Cd2SnSe4 (I-4)

The starting structure is a calculated one, made by putting other elements into a structure from the Materials Project or the Crystallography Open Database and relaxing it with the learned potential PET-OMat.

How was it computed?
We optimised the atoms and lattice with plane-wave HSE06 in VASP, keeping the symmetry. We then ran the hybrid SOGGA11-X (VASP) on the result. For comparison we relaxed it with r2SCAN (VASP) and the machine-learned potential PET-OMAD-S.

Computing times, on virtual CPUs of a shared Intel Xeon server
Method | k-points | One run
HSE06 (VASP) | 3×3×3 | 4.5 min on 4 CPUs
r2SCAN (VASP) | 7×7×7 | 4.7 min on 2 CPUs
mBJ (VASP) | 7×7×7 | 5.2 min on 1 CPU
SOGGA11-X (VASP) | 3×3×3 | 3.7 min on 4 CPUs
PET-OMAD-S | n/a | under 1 s on 1 CPU
One run is the wall time to compute the 7-atom cell from scratch, at fixed geometry with those k-points, plus any analysis of its bands, orbitals and charges, which differs between methods. Semilocal runs correct the energies, forces and stresses of HSE06 (VASP) and SOGGA11-X (VASP) for a coarse k-mesh, and a single run's time leaves them out.

SOGGA11-X is a global hybrid GGA of the Minnesota family, with many parameters that were fitted to molecules. SOGGA11-X typically makes a semiconductor's gap 1.6 eV too wide. The HSE06 k-mesh is coarse, which can put its gap about 0.05 eV off.

Where are the atoms?
The crystal is tetragonal, I-4 (No. 82), with a = 5.868 Å, c = 11.902 Å. Its sites are Se 8g (0.216, 0.263, 0.3678); Cd 2a (0, 0, 0), 2d (1/2, 0, 1/4); Sn 2b (0, 0, 1/2). Cd has 4 Se at 2.67 to 2.68 Å; Sn has 4 Se at 2.54 Å.

What does the calculation predict?
Band gap (eV): HSE06 gives 1.73, r2SCAN gives 1.22, SOGGA11-X gives 3.33
Formation energy (eV/atom): HSE06 gives −0.594, r2SCAN gives −0.603, PET-OMAD-S gives −0.455
Volume per atom (Å³): HSE06 gives 29.27, r2SCAN gives 29.00, PET-OMAD-S gives 27.68
Bulk modulus (GPa): PET-OMAD-S gives 30
Harmonic-mean electron mass (m_e): HSE06 gives 0.155, r2SCAN gives 0.142
Harmonic-mean hole mass (m_e): HSE06 gives 0.36, r2SCAN gives 0.32

In HSE06 the gap is direct; the valence edge is mainly Se p; the conduction edge is mainly Se p, Se s and Sn s. HLE16 in the program VASP disagrees on the harmonic-mean electron mass, giving 0.282 m_e.

What is known of its stability?
At 0 K, PET-OMAD-S finds no imaginary vibration in a supercell of 56 atoms.